Relaxed structures: Cd2AsCl

A uniaxial stress strained Cd2AsCl along [0001]. Positive strain is tensile. Indices refer to the conventional cell of the ordered crystal (P3m1). The atoms and the rest of the lattice relaxed, so that the only stress is the imposed one.

Cd2AsCl (P3m1), -2% uniaxial strain along [0001], relaxed in PBEsol (VASP):
{"group": "P3m1", "cell": {"a": 4.449, "c": 6.622}, "sites": [["As", "1b", "1/3", "2/3", 0.9124], ["Cd", "1a", 0, 0, 0.9345], ["Cd", "1b", "1/3", "2/3", 0.5294], ["Cl", "1a", 0, 0, 0.3754]]}

Cd2AsCl (P3m1), -1% uniaxial strain along [0001], relaxed in PBEsol (VASP):
{"group": "P3m1", "cell": {"a": 4.441, "c": 6.689}, "sites": [["As", "1b", "1/3", "2/3", 0.9102], ["Cd", "1a", 0, 0, 0.9356], ["Cd", "1b", "1/3", "2/3", 0.531], ["Cl", "1a", 0, 0, 0.3749]]}

Cd2AsCl (P3m1), +1% uniaxial strain along [0001], relaxed in PBEsol (VASP):
{"group": "P3m1", "cell": {"a": 4.426, "c": 6.824}, "sites": [["As", "1b", "1/3", "2/3", 0.906], ["Cd", "1a", 0, 0, 0.9369], ["Cd", "1b", "1/3", "2/3", 0.534], ["Cl", "1a", 0, 0, 0.3747]]}

Cd2AsCl (P3m1), +2% uniaxial strain along [0001], relaxed in PBEsol (VASP):
{"group": "P3m1", "cell": {"a": 4.419, "c": 6.892}, "sites": [["As", "1b", "1/3", "2/3", 0.904], ["Cd", "1a", 0, 0, 0.9372], ["Cd", "1b", "1/3", "2/3", 0.5355], ["Cl", "1a", 0, 0, 0.375]]}

Cd2AsCl (P3m1), +2% uniaxial strain along [0001], other dimensions held, relaxed in PBEsol (VASP):
{"group": "P3m1", "cell": {"a": 4.433, "c": 6.892}, "sites": [["As", "1b", "1/3", "2/3", 0.9042], ["Cd", "1a", 0, 0, 0.9365], ["Cd", "1b", "1/3", "2/3", 0.5354], ["Cl", "1a", 0, 0, 0.3756]]}
